Relaxed structures from a DFT study of Ge on Zr's site in HfZrO4 (Cmmm)

They can include metastable forms and reference structures, such as a clean host or a free molecule. Learned potentials proposed many of the starting structures, and made any amorphous part.

A periodic cell (GeHf12O48Zr11), relaxed in r2SCAN:
72
Lattice="6.855 -6.8707 0 -6.855 -6.8707 0 0 0 -9.7154" pbc="T T T"
Hf -3.424 -10.244 -9.705
Hf -6.809 -6.867 -9.695
Hf -0.041 -6.866 -9.695
O 2.072 -6.867 -9.71
O 4.787 -6.866 -9.71
Hf -3.424 -3.492 -9.703
O -4.709 -6.868 -9.566
O -2.143 -6.866 -9.565
O -0.013 -12.409 -8.096
Zr 0.003 -10.302 -8.095
O 3.431 -9.027 -8.096
O -3.424 -8.85 -8.097
O 0.017 -8.194 -8.097
Ge -3.426 -6.87 -8.096
Zr 3.429 -6.868 -8.094
O 0.019 -5.539 -8.097
O -3.426 -4.882 -8.097
O 3.429 -4.708 -8.097
Zr 0.003 -3.431 -8.096
O -0.015 -1.323 -8.096
O -4.708 -6.868 -6.627
O -2.142 -6.866 -6.625
O -1.344 -10.289 -6.476
O 1.349 -10.315 -6.476
Hf -3.425 -10.243 -6.49
Hf -6.811 -6.867 -6.498
Hf -0.043 -6.867 -6.497
O 2.071 -6.867 -6.482
O 4.788 -6.866 -6.481
Hf -3.425 -3.491 -6.489
O -1.344 -3.446 -6.476
O 1.349 -3.417 -6.477
O 0.049 -12.421 -4.867
Zr 0.003 -10.302 -4.862
O 3.431 -8.994 -4.879
O -0.042 -8.184 -4.867
Zr -3.427 -6.866 -4.893
Zr 3.43 -6.867 -4.874
O -0.041 -5.549 -4.867
O 3.429 -4.74 -4.881
Zr 0.003 -3.43 -4.862
O 0.047 -1.312 -4.868
O -3.425 -8.965 -4.846
O -3.427 -4.769 -4.845
O -1.342 -10.329 -3.239
O 1.347 -10.276 -3.239
Hf 3.43 -10.282 -3.239
Hf -6.84 -6.867 -3.239
O -4.752 -6.868 -3.237
O -2.098 -6.867 -3.239
Hf -0.01 -6.867 -3.24
O 2.077 -6.868 -3.238
O 4.783 -6.866 -3.239
O 1.347 -3.456 -3.239
Hf 3.43 -3.452 -3.24
O -1.342 -3.406 -3.239
O 0.047 -12.421 -1.61
Zr 0.004 -10.302 -1.617
O -3.423 -8.965 -1.632
O 3.43 -8.993 -1.598
O -0.043 -8.183 -1.61
Zr -3.423 -6.866 -1.584
Zr 3.431 -6.868 -1.605
O -0.042 -5.55 -1.61
O -3.424 -4.769 -1.631
O 3.429 -4.74 -1.597
Zr 0.003 -3.431 -1.616
O 0.046 -1.312 -1.61
O -1.343 -10.289 -0.001
O 1.349 -10.315 -0.001
O -1.343 -3.445 -0.001
O 1.349 -3.417 -0.001

A periodic cell (GeHf12O48Zr11, charge +2), relaxed in r2SCAN:
72
Lattice="6.855 -6.8707 0 -6.855 -6.8707 0 0 0 -9.7154" pbc="T T T"
O -1.399 -10.25 -9.682
Hf 0.01 -6.857 -9.683
O 4.77 -6.878 -9.703
Hf 6.768 -6.931 -9.689
O -1.367 -3.423 -9.702
O -4.618 -7.236 -9.48
O -2.109 -6.731 -9.531
O -3.92 -8.367 -8.695
O 0.041 -12.424 -8.14
Zr -0.006 -10.301 -8.095
O 3.413 -8.986 -8.076
O 0.039 -8.189 -8.093
Zr 3.408 -6.868 -8.075
O 0.046 -5.541 -8.071
O -3.447 -4.817 -8.106
O 3.414 -4.635 -8.103
Zr -0.002 -3.442 -8.094
O -0.03 -1.332 -8.07
Ge -3.263 -6.63 -8.01
O -4.65 -6.807 -6.652
O -2.1 -6.899 -6.615
O -1.395 -10.28 -6.49
O 1.335 -10.308 -6.472
Hf 0.022 -6.872 -6.478
Hf -6.776 -6.849 -6.503
O 2.119 -6.846 -6.451
O 4.807 -6.822 -6.487
Hf -3.44 -3.457 -6.459
O -1.358 -3.449 -6.473
O 1.373 -3.413 -6.48
Hf 3.41 -3.626 -6.309
O 0.079 -12.42 -4.86
Zr -0.009 -10.3 -4.852
O -3.443 -9.013 -4.882
O -0.01 -8.191 -4.865
Zr -3.492 -6.9 -4.895
O 0.003 -5.547 -4.865
O -3.445 -4.795 -4.862
Zr -0.013 -3.424 -4.86
O 0.095 -1.295 -4.868
O 3.428 -9.027 -4.847
Zr 3.51 -6.966 -4.845
O 3.424 -4.814 -4.79
O -2.064 -6.876 -3.3
Hf 0.047 -6.868 -3.25
O -1.372 -3.442 -3.254
Hf -3.447 -10.269 -3.207
O -1.361 -10.341 -3.234
O 1.326 -10.288 -3.22
Hf -6.789 -6.861 -3.219
O -4.691 -6.879 -3.19
O 2.111 -6.898 -3.24
O 4.82 -6.87 -3.216
Hf -3.453 -3.496 -3.229
O 1.336 -3.446 -3.229
O -3.398 -8.957 -1.652
Zr -0.028 -10.303 -1.601
O 3.434 -9.002 -1.624
O -0.08 -8.176 -1.599
Zr -3.214 -6.872 -1.64
Zr 3.426 -6.899 -1.632
O -0.062 -5.563 -1.621
O -3.464 -4.799 -1.576
O 3.418 -4.743 -1.612
Zr -0.04 -3.447 -1.624
O 0.02 -1.325 -1.613
O 0.095 -12.441 -1.548
Hf 3.38 -3.455 -0.075
O 1.333 -10.277 0.001
Hf 3.412 -10.278 -0.002
O 2.095 -6.846 -0.001
O 1.318 -3.47 -0.025

A periodic cell (GeHf12O48Zr11, charge -2), relaxed in r2SCAN:
72
Lattice="6.855 -6.8707 0 -6.855 -6.8707 0 0 0 -9.7154" pbc="T T T"
Hf -3.428 -10.303 -9.699
Hf -3.428 -3.461 -9.708
O -0.003 -12.425 -8.099
Zr -0.002 -10.315 -8.099
O -3.429 -9.1 -8.098
O 3.431 -8.976 -8.1
O -0.003 -8.206 -8.099
Zr 3.431 -6.884 -8.1
Ge -3.434 -6.845 -8.086
O 0.005 -5.555 -8.099
O 3.43 -4.803 -8.1
O -3.433 -4.688 -8.097
Zr 0 -3.444 -8.099
O 0.006 -1.336 -8.099
O -1.339 -10.326 -6.476
O 1.34 -10.313 -6.478
Hf -6.834 -6.879 -6.475
Hf -0.015 -6.88 -6.476
O 2.089 -6.886 -6.477
O 4.774 -6.886 -6.477
Hf -3.428 -3.459 -6.489
O 1.34 -3.456 -6.477
O -1.34 -3.444 -6.478
Hf 3.428 -3.435 -6.499
O -4.832 -6.863 -6.353
O -2.01 -6.863 -6.335
Zr 0.001 -10.317 -4.859
O -3.427 -9.015 -4.859
O 3.428 -8.988 -4.856
O 0.042 -8.217 -4.854
Zr -3.423 -6.885 -4.883
Zr 3.43 -6.882 -4.862
O -3.427 -4.749 -4.852
Zr 0.001 -3.449 -4.859
O -0.034 -1.345 -4.855
O -0.044 -12.42 -4.849
O 0.053 -5.549 -4.848
O 3.429 -4.781 -4.845
O -1.345 -10.294 -3.241
O 1.345 -10.336 -3.243
Hf -6.839 -6.885 -3.241
O -4.797 -6.883 -3.245
O -2.055 -6.883 -3.241
Hf -0.011 -6.885 -3.241
O 2.086 -6.891 -3.244
O 4.774 -6.892 -3.243
O -1.344 -3.464 -3.241
Hf 3.429 -3.451 -3.24
Hf -3.427 -3.442 -3.241
O 1.347 -3.424 -3.243
O -0.047 -12.419 -1.637
Zr 0.002 -10.317 -1.624
O -3.431 -9.015 -1.625
O 3.427 -8.989 -1.627
O 0.048 -8.217 -1.633
Zr -3.428 -6.884 -1.594
Zr 3.428 -6.881 -1.624
O 0.058 -5.548 -1.639
O 3.428 -4.781 -1.637
O -3.43 -4.748 -1.632
Zr 0.002 -3.449 -1.624
O -0.036 -1.346 -1.631
O -2.003 -6.864 -0.163
O -4.841 -6.863 -0.139
O -1.339 -10.324 -0.007
O 1.34 -10.314 -0.004
Hf -6.835 -6.879 -0.009
Hf -0.015 -6.879 -0.008
O 2.091 -6.886 -0.007
O 4.772 -6.887 -0.009
O 1.339 -3.455 -0.006
O -1.34 -3.446 -0.006

A periodic cell (GeHf12O48Zr11, charge -1, atomic moments summing to 0.9 μB), relaxed in r2SCAN:
72
Lattice="6.855 -6.8707 0 -6.855 -6.8707 0 0 0 -9.7154" pbc="T T T"
Hf -3.424 -10.268 -9.704
Hf -6.818 -6.867 -9.708
O -4.763 -6.868 -9.689
O -2.087 -6.867 -9.694
Hf -0.034 -6.867 -9.71
O 2.078 -6.866 -9.714
Hf -3.424 -3.466 -9.703
O -0.004 -12.41 -8.096
Zr 0.003 -10.302 -8.097
O -3.425 -8.964 -8.096
O 3.43 -8.989 -8.096
O 0.01 -8.194 -8.097
Ge -3.425 -6.869 -8.097
Zr 3.43 -6.867 -8.096
O 0.009 -5.539 -8.097
O -3.425 -4.768 -8.097
O 3.43 -4.745 -8.096
Zr 0.002 -3.432 -8.097
O -0.004 -1.323 -8.096
Hf -3.425 -10.268 -6.489
O -1.341 -10.301 -6.476
O 1.345 -10.305 -6.475
Hf -6.816 -6.867 -6.483
O -4.762 -6.867 -6.499
O -2.087 -6.868 -6.504
Hf -0.032 -6.867 -6.486
O 2.078 -6.866 -6.478
O 4.782 -6.866 -6.479
Hf -3.426 -3.466 -6.49
O -1.341 -3.433 -6.476
O 1.345 -3.429 -6.474
O 0.005 -12.412 -4.859
Zr 0.001 -10.302 -4.859
O 3.431 -8.981 -4.864
O -0.003 -8.192 -4.859
Zr -3.42 -6.867 -4.889
Zr 3.432 -6.867 -4.866
O -0.004 -5.542 -4.859
O 3.431 -4.753 -4.864
Zr 0.001 -3.432 -4.859
O 0.005 -1.321 -4.858
O -3.422 -8.983 -4.848
O -3.422 -4.75 -4.848
O -1.342 -10.309 -3.237
O 1.347 -10.296 -3.24
Hf 3.43 -10.287 -3.239
Hf -6.837 -6.867 -3.238
O -4.777 -6.867 -3.243
O -2.073 -6.867 -3.234
Hf -0.012 -6.867 -3.239
O 2.081 -6.866 -3.24
O 4.779 -6.866 -3.237
O -1.342 -3.425 -3.237
O 1.347 -3.438 -3.24
Hf 3.43 -3.447 -3.238
O 0.009 -12.412 -1.618
Zr 0.004 -10.302 -1.618
O -3.428 -8.983 -1.63
O 3.429 -8.98 -1.614
O 0 -8.192 -1.619
Zr -3.43 -6.867 -1.588
Zr 3.428 -6.867 -1.611
O 0 -5.541 -1.619
O -3.428 -4.751 -1.629
O 3.429 -4.753 -1.613
Zr 0.004 -3.431 -1.618
O 0.008 -1.321 -1.619
O -1.34 -10.3 -0.003
O 1.346 -10.304 -0.002
O 4.782 -6.866 0.001
O -1.34 -3.434 -0.003
O 1.346 -3.429 -0.002

A periodic cell (GeHf12O48Zr11, charge +1, atomic moments summing to 0.9 μB), relaxed in r2SCAN:
72
Lattice="6.855 -6.8707 0 -6.855 -6.8707 0 0 0 -9.7154" pbc="T T T"
Hf -3.426 -10.257 -9.711
Hf -6.815 -6.87 -9.697
Hf -0.033 -6.87 -9.699
O 2.072 -6.87 -9.711
O 4.789 -6.87 -9.712
Hf -3.426 -3.484 -9.711
O -4.706 -6.87 -9.559
O -2.144 -6.87 -9.559
O -0.013 -12.413 -8.098
Zr 0.002 -10.305 -8.099
O 3.43 -9.03 -8.097
O -3.425 -8.846 -8.098
O 0.017 -8.198 -8.099
Ge -3.426 -6.871 -8.101
Zr 3.429 -6.871 -8.098
O 0.017 -5.543 -8.099
O -3.425 -4.895 -8.098
O 3.43 -4.711 -8.097
Zr 0.002 -3.435 -8.099
O -0.012 -1.328 -8.098
O -4.708 -6.87 -6.633
O -2.142 -6.87 -6.635
Hf -3.426 -10.256 -6.484
O -1.347 -10.291 -6.48
O 1.35 -10.319 -6.481
Hf -6.817 -6.87 -6.499
Hf -0.035 -6.87 -6.499
O 2.072 -6.871 -6.483
O 4.787 -6.87 -6.484
Hf -3.426 -3.485 -6.484
O -1.346 -3.45 -6.48
O 1.35 -3.421 -6.481
O 0.048 -12.424 -4.871
Zr 0.003 -10.305 -4.861
O -3.426 -8.966 -4.85
O 3.43 -8.997 -4.881
O -0.044 -8.187 -4.87
Zr -3.424 -6.871 -4.892
Zr 3.429 -6.871 -4.871
O -0.044 -5.553 -4.87
O -3.426 -4.775 -4.85
O 3.43 -4.744 -4.882
Zr 0.003 -3.435 -4.861
O 0.048 -1.317 -4.871
O -1.344 -10.331 -3.24
O 1.348 -10.281 -3.24
Hf 3.429 -10.286 -3.241
Hf -6.843 -6.87 -3.24
O -4.752 -6.87 -3.239
O -2.098 -6.87 -3.24
Hf -0.006 -6.87 -3.24
O 2.076 -6.871 -3.239
O 4.784 -6.87 -3.24
O 1.348 -3.46 -3.24
Hf 3.429 -3.455 -3.241
O -1.344 -3.41 -3.24
O 0.049 -12.424 -1.609
Zr 0.002 -10.306 -1.619
O -3.424 -8.968 -1.631
O 3.43 -8.998 -1.6
O -0.044 -8.188 -1.609
Zr -3.427 -6.871 -1.596
Zr 3.43 -6.871 -1.608
O -0.044 -5.553 -1.609
O -3.424 -4.774 -1.631
O 3.43 -4.743 -1.6
Zr 0.002 -3.434 -1.619
O 0.049 -1.316 -1.609
O -1.347 -10.292 0
O 1.351 -10.32 -0.001
O -1.347 -3.449 0
O 1.351 -3.421 -0.001

A periodic cell (GeHf24O96Zr23), relaxed in r2SCAN:
144
Lattice="-13.71 0 0 -6.855 -6.8707 9.7154 -6.855 6.8707 9.7154" pbc="T T T"
Hf -13.674 0 0.021
Hf -6.891 0 0.021
O -4.785 0 0.001
O -2.071 0 0.001
O -11.57 0 0.161
O -8.997 0 0.162
Ge -10.283 -0.002 1.619
Zr -3.428 0 1.619
O -11.569 -0.001 3.077
O -8.996 -0.001 3.078
O -15.781 0 3.238
Hf -13.675 0 3.218
Hf -6.892 0 3.219
O -4.785 0 3.237
O -13.675 -1.321 4.842
O -6.89 -1.321 4.842
Zr -10.284 0 4.793
Zr -3.428 0 4.845
O -13.675 1.32 4.842
O -6.891 1.321 4.842
O -10.283 -2.1 4.858
O -3.428 -2.114 4.859
O -10.283 2.1 4.858
O -3.428 2.114 4.859
O -11.621 0 6.428
O -8.945 0 6.428
Hf -17.138 -3.426 6.484
O -15.056 -3.424 6.475
O -12.365 -3.447 6.479
Hf -10.283 -3.445 6.47
O -8.201 -3.447 6.479
O -5.509 -3.424 6.475
O -15.788 0 6.473
Hf -13.704 0 6.465
Hf -6.863 0 6.465
O -4.778 0 6.473
Hf -17.138 3.425 6.484
O -15.056 3.424 6.475
O -12.364 3.447 6.48
Hf -10.283 3.445 6.47
O -8.201 3.447 6.479
O -5.51 3.424 6.475
O -13.746 -5.55 8.112
O -6.82 -5.55 8.112
O -17.137 -4.771 8.097
O -10.283 -4.757 8.096
Zr -13.714 -3.433 8.097
Zr -6.851 -3.433 8.098
O -17.138 -2.125 8.119
O -10.283 -2.112 8.084
O -13.705 -1.32 8.089
O -6.86 -1.321 8.089
Zr -17.138 0 8.096
Zr -10.283 0 8.064
O -13.706 1.32 8.089
O -6.86 1.32 8.089
O -17.138 2.125 8.12
O -10.283 2.112 8.084
Zr -13.714 3.433 8.097
Zr -6.851 3.433 8.098
O -17.138 4.771 8.097
O -10.283 4.757 8.096
O -13.746 5.55 8.112
O -6.82 5.55 8.112
Hf -17.138 -3.49 9.729
O -19.22 -3.442 9.72
O -15.056 -3.442 9.719
O -12.364 -3.428 9.711
Hf -10.283 -3.429 9.713
O -8.201 -3.428 9.711
O -18.484 0 9.72
O -15.792 0 9.72
Hf -13.704 0 9.712
O -11.623 0 9.701
O -8.943 0 9.702
Hf -6.862 0 9.712
O -19.22 3.442 9.72
O -15.056 3.441 9.719
O -12.364 3.428 9.711
Hf -10.283 3.429 9.713
O -8.201 3.428 9.711
Hf -17.138 3.488 9.729
O -20.589 -5.543 11.335
O -13.686 -5.544 11.335
O -17.138 -4.884 11.335
O -10.283 -4.752 11.335
Zr -20.57 -3.433 11.335
Zr -13.706 -3.433 11.335
O -17.138 -2.155 11.335
O -10.283 -2.11 11.335
O -20.571 -1.321 11.335
O -13.704 -1.321 11.335
Zr -17.138 0 11.335
Zr -10.283 0 11.335
O -20.571 1.32 11.335
O -13.705 1.32 11.335
O -10.283 2.11 11.335
O -17.138 2.155 11.335
Zr -20.57 3.433 11.335
Zr -13.706 3.433 11.335
O -10.283 4.752 11.335
O -17.138 4.885 11.335
O -20.589 5.543 11.335
O -13.687 5.543 11.335
Hf -17.138 -3.489 12.941
O -18.484 0 12.949
O -15.792 0 12.95
Hf -17.138 3.489 12.941
O -21.911 -3.428 12.959
O -19.22 -3.442 12.95
O -15.056 -3.442 12.95
O -12.364 -3.428 12.959
Hf -10.283 -3.429 12.957
O -22.652 0 12.968
Hf -20.572 0 12.958
Hf -13.704 0 12.957
O -11.623 0 12.968
O -21.911 3.428 12.959
O -19.22 3.442 12.95
O -15.056 3.442 12.95
O -12.364 3.428 12.959
Hf -10.283 3.429 12.957
Zr -20.561 -3.433 14.572
Zr -13.714 -3.433 14.572
O -23.993 -2.112 14.586
O -17.138 -2.125 14.551
O -20.57 -1.321 14.58
O -13.705 -1.321 14.58
Zr -23.993 0 14.605
Zr -17.138 0 14.574
O -20.57 1.32 14.58
O -13.705 1.32 14.58
O -23.993 2.112 14.586
O -17.138 2.125 14.55
Zr -20.561 3.433 14.572
Zr -13.714 3.433 14.572
O -22.655 0 16.242
Hf -20.572 0 16.204
O -18.488 0 16.196
O -15.788 0 16.197
Hf -13.703 0 16.204
O -11.621 0 16.242
Zr -17.138 0 17.825
Zr -23.992 0 17.876

A periodic cell (GeHf24O96Zr23, charge +2), relaxed in r2SCAN:
144
Lattice="-13.71 0 0 -6.855 -6.8707 9.7154 -6.855 6.8707 9.7154" pbc="T T T"
Zr -3.431 -0.009 1.646
Ge -10.115 0.241 1.707
O -8.945 -0.037 3.089
O -11.493 0.064 3.066
O -15.742 0.011 3.227
Hf -13.63 0.015 3.21
Hf -6.821 -0.001 3.231
O -4.75 -0.015 3.252
O -13.632 -1.306 4.833
O -6.872 -1.323 4.844
Zr -10.298 -0.026 4.834
O -13.642 1.322 4.839
O -6.869 1.316 4.844
O -10.272 2.085 4.848
O -3.415 2.108 4.84
Zr -13.709 -3.423 4.862
Zr -6.854 -3.431 4.864
O -17.12 -2.121 4.866
O -10.283 -2.147 4.85
Zr -17.087 -0.006 4.855
O -8.933 -0.021 6.434
Hf -17.141 3.443 6.422
O -8.192 -3.455 6.497
Hf -17.134 -3.45 6.466
O -15.05 -3.429 6.476
O -12.349 -3.433 6.483
O -5.502 -3.432 6.469
O -15.764 0.004 6.478
Hf -13.688 0.013 6.471
O -11.599 -0.009 6.45
Hf -6.842 -0.007 6.468
O -4.751 0.001 6.467
O -15.055 3.425 6.462
Hf -10.285 3.4 6.496
O -8.209 3.432 6.464
O -5.51 3.424 6.475
O -12.365 3.454 6.497
Hf -10.271 -3.405 6.561
O -17.103 4.776 8.037
O -13.723 -5.541 8.1
O -17.159 -4.784 8.128
O -10.272 -4.763 8.114
Zr -13.697 -3.419 8.1
Zr -6.828 -3.447 8.108
O -17.12 -2.118 8.094
O -10.267 -2.106 8.126
O -13.693 -1.307 8.091
O -6.834 -1.333 8.092
Zr -17.125 -0.017 8.087
Zr -10.253 0.009 8.09
O -13.706 1.339 8.093
O -6.863 1.306 8.088
O -17.137 2.126 8.077
O -10.271 2.105 8.104
Zr -6.88 3.411 8.085
Zr -13.733 3.453 8.099
O -10.277 4.749 8.093
O -6.833 5.532 8.103
O -13.775 5.578 8.12
O -6.74 -5.584 8.166
Hf -17.172 3.414 9.6
O -11.62 -6.863 9.719
Hf -13.695 -6.838 9.745
O -19.194 -3.41 9.724
Hf -17.118 -3.407 9.701
O -15.045 -3.425 9.72
O -12.35 -3.429 9.714
Hf -10.269 -3.444 9.746
O -8.184 -3.447 9.714
Hf -20.553 -0.015 9.714
O -18.461 0.024 9.716
O -15.787 0.028 9.719
Hf -13.688 0.015 9.715
O -11.609 0.009 9.705
O -8.919 -0.001 9.71
O -19.234 3.404 9.692
O -12.379 3.439 9.709
Hf -10.293 3.439 9.726
O -8.207 3.438 9.721
O -15.099 3.505 9.743
O -8.93 6.841 9.722
Hf -6.942 6.801 9.737
O -15.822 -6.721 9.895
O -18.335 6.498 9.943
O -17.623 5.39 10.73
O -20.51 -5.566 11.287
O -17.141 -4.813 11.322
O -10.271 -4.768 11.339
Zr -20.549 -3.437 11.334
Zr -13.689 -3.416 11.338
O -17.124 -2.111 11.346
O -10.266 -2.11 11.338
O -20.542 -1.325 11.341
O -13.699 -1.305 11.338
Zr -17.129 0.019 11.33
Zr -10.261 0.005 11.327
O -20.552 1.314 11.335
O -13.706 1.337 11.338
O -10.281 2.114 11.336
O -17.138 2.253 11.325
Zr -20.564 3.413 11.332
Zr -13.712 3.445 11.335
O -10.284 4.757 11.341
O -13.676 5.558 11.328
O -13.658 -5.531 11.358
O -20.583 5.526 11.355
O -15.053 -3.434 12.947
Hf -10.268 -3.437 12.943
O -19.185 3.451 12.948
O -15.1 3.479 12.941
O -21.894 -3.445 12.951
O -19.201 -3.437 12.952
Hf -17.131 -3.448 12.97
O -12.351 -3.423 12.959
O -22.634 0.007 12.965
Hf -20.555 0.001 12.959
O -18.449 0.043 12.965
O -15.782 0.044 12.953
Hf -13.69 0.01 12.958
O -11.614 0.01 12.951
O -21.901 3.421 12.96
O -12.372 3.436 12.961
Hf -10.28 3.431 12.954
Hf -17.147 3.244 13.139
Zr -20.552 -3.431 14.573
Zr -13.704 -3.436 14.568
O -17.128 -2.144 14.572
O -10.275 -2.105 14.557
O -20.538 -1.317 14.578
O -13.684 -1.313 14.584
Zr -17.089 -0.087 14.586
Zr -10.298 0.005 14.561
O -20.536 1.332 14.578
O -13.688 1.326 14.589
O -23.991 2.108 14.578
O -17.124 2.059 14.662
O -22.611 0.013 16.184
Hf -20.516 0.012 16.191
O -18.456 -0.026 16.195
O -15.757 -0.006 16.215
Hf -13.653 -0.002 16.212
O -11.566 0.002 16.257
Zr -23.818 -0.003 17.793
Zr -17.14 -0.012 17.809

A periodic cell (GeHf24O96Zr23, charge -2), relaxed in r2SCAN:
144
Lattice="-13.71 0 0 -6.855 -6.8707 9.7154 -6.855 6.8707 9.7154" pbc="T T T"
Ge -10.288 0.034 1.631
Zr -3.426 0.002 1.619
O -15.796 0.002 3.239
Hf -13.687 0.003 3.241
Hf -6.876 0.003 3.241
O -4.766 0.002 3.238
O -11.69 0.016 3.374
O -8.868 0.015 3.39
Zr -10.282 0 4.815
Zr -3.428 0.002 4.849
Zr -13.715 -3.432 4.857
Zr -6.851 -3.431 4.857
O -10.284 -2.127 4.863
O -3.428 -2.113 4.854
O -13.745 -1.329 4.868
O -6.815 -1.33 4.869
O -13.751 1.334 4.871
O -6.81 1.334 4.872
O -10.283 2.131 4.867
O -3.427 2.117 4.856
Zr -13.715 3.435 4.858
Zr -6.85 3.434 4.858
Hf -17.138 -3.43 6.491
O -15.055 -3.442 6.482
O -12.365 -3.422 6.472
Hf -10.283 -3.437 6.462
O -8.2 -3.422 6.472
O -5.511 -3.442 6.481
O -15.793 -0.001 6.48
Hf -13.706 0.001 6.477
O -11.642 0.002 6.507
O -8.923 0.002 6.507
Hf -6.858 0.001 6.476
O -4.771 -0.001 6.48
Hf -17.138 3.434 6.493
O -15.055 3.448 6.483
O -12.365 3.427 6.473
Hf -10.283 3.44 6.465
O -8.2 3.428 6.473
O -5.51 3.447 6.482
O -13.66 -5.536 8.081
O -6.899 -5.537 8.082
O -10.282 -4.754 8.099
O -17.14 -4.739 8.087
Zr -13.705 -3.437 8.097
Zr -6.86 -3.437 8.097
O -17.138 -2.103 8.088
O -10.283 -2.116 8.1
O -13.713 -1.322 8.101
O -6.852 -1.322 8.1
Zr -17.137 0.002 8.095
Zr -10.283 0.001 8.076
O -13.713 1.325 8.1
O -6.852 1.325 8.1
O -17.137 2.103 8.084
O -10.283 2.12 8.101
Zr -13.705 3.44 8.098
Zr -6.86 3.44 8.098
O -17.14 4.743 8.092
O -10.283 4.758 8.1
O -13.665 5.54 8.084
O -6.893 5.541 8.085
Hf -20.543 -6.868 9.713
Hf -13.73 -6.868 9.712
O -11.62 -6.868 9.716
O -8.942 -6.869 9.715
Hf -17.138 -3.452 9.73
O -19.226 -3.426 9.708
O -15.05 -3.429 9.708
O -12.362 -3.43 9.723
Hf -10.283 -3.435 9.715
O -8.203 -3.43 9.722
O -18.489 -0.001 9.715
O -15.786 -0.001 9.715
Hf -13.71 0.002 9.715
O -11.629 0.002 9.72
O -8.936 0.001 9.719
Hf -6.854 0.002 9.715
O -19.226 3.426 9.708
O -15.05 3.428 9.708
O -12.362 3.434 9.723
Hf -10.283 3.439 9.716
O -8.203 3.435 9.722
Hf -17.138 3.452 9.738
O -20.566 -5.543 11.335
O -13.71 -5.544 11.335
O -10.282 -4.754 11.335
O -17.142 -4.67 11.337
Zr -20.555 -3.438 11.335
Zr -13.721 -3.438 11.335
O -17.137 -2.09 11.335
O -10.282 -2.11 11.335
O -20.565 -1.322 11.335
O -13.71 -1.322 11.335
Zr -17.137 -0.002 11.334
Zr -10.282 0.002 11.336
O -20.564 1.325 11.335
O -13.711 1.325 11.335
O -17.137 2.081 11.335
O -10.282 2.113 11.335
Zr -20.553 3.442 11.335
Zr -13.723 3.442 11.335
O -17.142 4.652 11.336
O -10.282 4.758 11.335
O -20.561 5.548 11.335
O -13.715 5.548 11.335
O -21.913 -3.43 12.948
Hf -17.138 -3.449 12.94
O -12.363 -3.43 12.948
O -21.912 3.435 12.947
O -12.363 3.435 12.947
Hf -17.138 3.451 12.933
O -19.226 -3.426 12.962
O -15.05 -3.428 12.961
Hf -10.283 -3.435 12.956
O -22.646 0.002 12.951
Hf -20.564 0.002 12.954
O -18.488 -0.001 12.954
O -15.786 -0.001 12.954
Hf -13.71 0.002 12.954
O -11.628 0.002 12.951
O -19.226 3.425 12.962
O -15.05 3.427 12.962
Hf -10.283 3.439 12.955
O -17.137 -2.103 14.583
O -10.283 -2.116 14.571
O -20.561 -1.322 14.569
O -13.713 -1.323 14.569
Zr -23.992 0.002 14.597
Zr -17.137 0.003 14.575
O -20.561 1.325 14.57
O -13.714 1.325 14.569
O -17.137 2.104 14.586
O -10.282 2.12 14.569
O -22.632 0.002 16.163
Hf -20.568 0.001 16.194
O -18.48 0 16.188
O -15.793 -0.001 16.19
Hf -13.706 0.001 16.193
O -11.643 0.003 16.161
Zr -17.138 0.002 17.82
Zr -23.993 0 17.858
O -25.406 0.017 19.287
O -22.571 0.016 19.269
